Relaxed structures: Mg3Bi2

In Mg3Bi2, every Bi atom was replaced by As or Sb. Each began in the structure of Mg3Bi2, and the atoms and the lattice relaxed within its symmetry.

Mg3Bi2 (P-3m1), relaxed in PBEsol+SOC (our DFT code):
{"group": "P-3m1", "cell": {"a": 4.672, "c": 7.337}, "sites": [["Bi", "2d", "1/3", "2/3", 0.2187], ["Mg", "1a", 0, 0, 0], ["Mg", "2d", "1/3", "2/3", 0.6295]]}

Mg3As2 (P-3m1), relaxed in PBEsol+SOC (our DFT code):
{"group": "P-3m1", "cell": {"a": 4.259, "c": 6.683}, "sites": [["As", "2d", "1/3", "2/3", 0.2291], ["Mg", "1a", 0, 0, 0], ["Mg", "2d", "1/3", "2/3", 0.6418]]}

Mg3Sb2 (P-3m1), relaxed in PBEsol+SOC (our DFT code):
{"group": "P-3m1", "cell": {"a": 4.551, "c": 7.177}, "sites": [["Mg", "1a", 0, 0, 0], ["Mg", "2d", "1/3", "2/3", 0.6327], ["Sb", "2d", "1/3", "2/3", 0.2242]]}

Mg3Sb2 (P-3m1), held on the lattice of Mg3Bi2, relaxed in r2SCAN (our DFT code):
{"group": "P-3m1", "cell": {"a": 4.664, "c": 7.406}, "sites": [["Mg", "1a", 0, 0, 0], ["Mg", "2d", "1/3", "2/3", 0.6344], ["Sb", "2d", "1/3", "2/3", 0.2323]]}

Mg3Sb2 (P-3m1), held on the lattice of Mg3Bi2, relaxed in PBEsol+SOC (our DFT code):
{"group": "P-3m1", "cell": {"a": 4.672, "c": 7.336}, "sites": [["Mg", "1a", 0, 0, 0], ["Mg", "2d", "1/3", "2/3", 0.6343], ["Sb", "2d", "1/3", "2/3", 0.2281]]}

Mg3Sb2 (P-3m1), held on the lattice of Mg3Bi2, relaxed in LDA (SIESTA):
{"group": "P-3m1", "cell": {"a": 4.632, "c": 7.304}, "sites": [["Mg", "1a", 0, 0, 0], ["Mg", "2d", "1/3", "2/3", 0.6328], ["Sb", "2d", "1/3", "2/3", 0.2277]]}
